In5CP4 (I4/m)

This crystal was built from Sc5CN4 (I4/m) by replacing Sc by In, then replacing N by P.

PBEsol: plane-wave DFT (VASP), gave the structure
PET-OMAD-S: machine-learned potential, relaxed for itself
r2SCAN: meta-GGA DFT (VASP), relaxed for itself

Computing times, on virtual CPUs of a shared Intel Xeon server
Method | k-points | One run
PBEsol (VASP) | 8×8×8 | 3.8 min on 2 CPUs
r2SCAN (VASP) | 8×8×8 | 2.1 min on 12 CPUs
v2-sregTM (VASP) | 8×8×8 | 2.3 min on 6 CPUs
PET-OMAD-S | n/a | under 1 s on 1 CPU
One run is the wall time to compute the 10-atom cell from scratch, at fixed geometry with those k-points, plus any analysis of its bands, orbitals and charges, which differs between methods.

A machine-learned potential finds that this structure, once disturbed, distorts and gains at least 58 meV per atom. The formation energy's elemental references include diamond-cubic C and orthorhombic P. Optical values are for the mean permittivity over polarisations, from direct transitions, broadened by 0.1 eV or more, and lack excitons, local fields and phonons. They have a k-mesh of their own (12×12×12), which can leave them a few per cent off. Free electrons have Gaussian fillings of 0.2 eV here, and an assumed damping of 0.1 eV. In tests on known metals, the reflectance of orange or red light was typically 5 points off, but up to 30 in coloured ones such as copper and gold.

The crystal is tetragonal (I4/m). Its primitive cell in extended XYZ format, in Å:
10
Lattice="1.088 -2.4374 -5.9536 1.088 -2.4374 5.9536 -6.5245 0.0106 0" pbc="T T T"
C 1.088 -2.437 0
P -4.291 -1.915 3.601
P -0.058 -2.949 -3.601
P -2.149 -0.959 -1.255
P -2.2 -3.905 1.255
In 0 0 0
In -3.483 -1.555 1.039
In -0.866 -3.31 -1.039
In -4.488 -2.003 -2.14
In 0.139 -2.861 2.14

At 0 K, PET-OMAD-S finds it unstable, with imaginary vibration at the zone centre (down to 83i cm⁻¹). In PBEsol it is unstable against its elements.

Formation energy (eV/atom): PBEsol gives 0.316, PET-OMAD-S gives 0.319, r2SCAN gives 0.254
Volume per atom (Å³): PBEsol gives 18.92, PET-OMAD-S gives 18.97, r2SCAN gives 19.40
Reflectance at 589 nm (%): PBEsol gives 48.2, r2SCAN gives 39.3
Refractive index at 589 nm: PBEsol gives 4.78, r2SCAN gives 3.82

It has no band gap in PBEsol.